Ba2PbSnCl8 (P4mm)

This crystal was modelled from Ba2PbSnF8 (P4mm; itself made from BaSnF4 by substitution) by replacing F by Cl.

PBE+D3(BJ): plane-wave DFT (VASP), gave the structure
HSE06@PBE: hybrid DFT (GPAW), at the PBE+D3(BJ) geometry
PET-MAD-S 1.6+D3(BJ): machine-learned potential, relaxed for itself

Computing times, on virtual CPUs of a shared server
Method | k-points | One run
PBE+D3(BJ) (VASP) | 5×5×2 | not given
LAK (VASP) | 5×5×2 | not given
HSE06@PBE (GPAW) | 3×3×1 | 65 s on 4 CPUs
PET-MAD-S 1.6+D3(BJ) | n/a | under 1 s on 1 CPU
One run is the wall time to compute the 12-atom cell from scratch, at fixed geometry with those k-points, plus any analysis of its bands, orbitals and charges, which differs between methods.

A machine-learned potential finds that this structure, once disturbed, distorts and gains at least 64 meV per atom. The HSE06@PBE k-mesh misses a band edge, which was reached by a step of 0.55 eV along the PBE+D3(BJ) bands. Spin-orbit coupling is left out of the properties listed below, though the crystal holds Pb.

The crystal is tetragonal (P4mm). Its primitive cell in fractional coordinates:
a, b, c = 5.419, 5.419, 11.646 Å; α, β, γ = 90°, 90°, 90°
Cl 0 0.5 0.8484
Cl 0.5 0 0.8484
Cl 0.5 0 0.1581
Cl 0 0.5 0.1581
Cl 0 0.5 0.5007
Cl 0.5 0 0.5007
Cl 0 0 0.3206
Cl 0.5 0.5 0.6839
Sn 0.5 0.5 0.8996
Ba 0 0 0.6376
Ba 0.5 0.5 0.352
Pb 0 0 0.0921

Property | Method and value
Band gap (eV) | PBE+D3(BJ) gives 3.08, HSE06@PBE gives 4.01
Formation energy (eV/atom) | PBE+D3(BJ) gives −1.895, PET-MAD-S 1.6+D3(BJ) gives −2.121
Volume per atom (Å³) | PBE+D3(BJ) gives 28.50, PET-MAD-S 1.6+D3(BJ) gives 28.20
Harmonic-mean electron mass (m_e) | PBE+D3(BJ) gives 0.598

In PBE+D3(BJ) the gap is direct; the valence edge is mainly Cl p and Sn s.

At 0 K, PET-MAD-S 1.6+D3(BJ) finds it unstable, with imaginary vibration at the zone centre (down to 25i cm⁻¹).